Relaxed structures: BaAlSiF

Films of BaAlSiF were cut with (100) or (101) faces. Each has the bulk's composition, and bare surfaces. Indices refer to the conventional cell of the ordered crystal (P4/nmm). The in-plane lattice was held at the bulk's, and all atoms relaxed.

The (101) surface of BaAlSiF (P4/nmm), 11.5 Å film, relaxed in r2SCAN:
24
Lattice="10.7062 0 0 0 4.2071 0 0 0 23.7842" pbc="T T F"
Si 8.572 0 6.607
F 4.418 0 7.002
Al 9.573 2.104 7.325
Ba 5.861 2.104 7.504
Ba 2.151 0 8.332
F 3.549 2.104 8.838
Al 9.029 0 9.112
Si 10.423 2.104 9.692
Si 6.791 0 10.341
F 2.751 0 10.835
Al 8.152 2.104 10.934
Ba 4.211 2.104 11.469
Ba 0.524 0 12.315
Al 7.289 0 12.85
F 1.984 2.104 12.949
Si 8.65 2.104 13.443
Si 5.018 0 14.092
Al 6.412 2.104 14.672
F 1.186 0 14.946
Ba 2.584 2.104 15.453
Ba 9.58 0 16.28
Al 5.869 0 16.459
F 0.317 2.104 16.782
Si 6.869 2.104 17.177

The (101) surface of BaAlSiF (P4/nmm), 11.5 Å film, relaxed in PBEsol:
24
Lattice="10.4968 0 0 0 4.1902 0 0 0 23.7842" pbc="T T F"
Si 8.435 0 6.615
F 4.385 0 7.04
Al 9.449 2.095 7.363
Ba 5.796 2.095 7.561
Ba 2.147 0 8.363
F 3.506 2.095 8.86
Al 8.866 0 9.129
Si 10.277 2.095 9.737
Si 6.623 0 10.327
F 2.704 0 10.84
Al 8.001 2.095 10.95
Ba 4.142 2.095 11.479
Ba 0.5 0 12.305
Al 7.138 0 12.835
F 1.939 2.095 12.945
Si 8.517 2.095 13.457
Si 4.862 0 14.047
Al 6.273 2.095 14.656
F 1.137 0 14.925
Ba 2.496 2.095 15.422
Ba 9.343 0 16.223
Al 5.691 0 16.422
F 0.257 2.095 16.744
Si 6.704 2.095 17.169
